Relaxed structures: Au2AsPO8

In Au2AsPO8, every O atom was replaced by S or Se. Each began in the structure of Au2AsPO8, and the atoms and the lattice relaxed within its symmetry.

Au2AsPO8 (P-4), relaxed in PBEsol (VASP):
{"group": "P-4", "cell": {"a": 5.981, "c": 4.407}, "sites": [["As", "1d", 0.5, 0.5, 0.5], ["Au", "2g", 0, 0.5, 0.2356], ["O", "4h", 0.1028, 0.1836, 0.2095], ["O", "4h", 0.3075, 0.6226, 0.261], ["P", "1a", 0, 0, 0]]}

Au2AsPO8 (P-4), relaxed in TM (VASP):
{"group": "P-4", "cell": {"a": 5.936, "c": 4.349}, "sites": [["As", "1d", 0.5, 0.5, 0.5], ["Au", "2g", 0, 0.5, 0.2356], ["O", "4h", 0.1119, 0.1803, 0.2127], ["O", "4h", 0.3102, 0.6326, 0.2603], ["P", "1a", 0, 0, 0]]}

Au2AsPS8 (P-4), relaxed in TM (VASP):
{"group": "P-4", "cell": {"a": 6.698, "c": 5.69}, "sites": [["As", "1d", 0.5, 0.5, 0.5], ["Au", "2g", 0, 0.5, 0.2406], ["P", "1a", 0, 0, 0], ["S", "4h", 0.1621, 0.1833, 0.2254], ["S", "4h", 0.3103, 0.6699, 0.2527]]}

Au2AsPSe8 (P-4), unstable to distortion according to a learned potential, relaxed in TM (VASP) (doubtful: it relaxed to a cell whose proportions differ from the given one's by over 8%):
{"group": "P-4", "cell": {"a": 7.05, "c": 5.79}, "sites": [["As", "1d", 0.5, 0.5, 0.5], ["Au", "2g", 0, 0.5, 0.2414], ["P", "1a", 0, 0, 0], ["Se", "4h", 0.166, 0.1848, 0.2493], ["Se", "4h", 0.3092, 0.673, 0.2308]]}
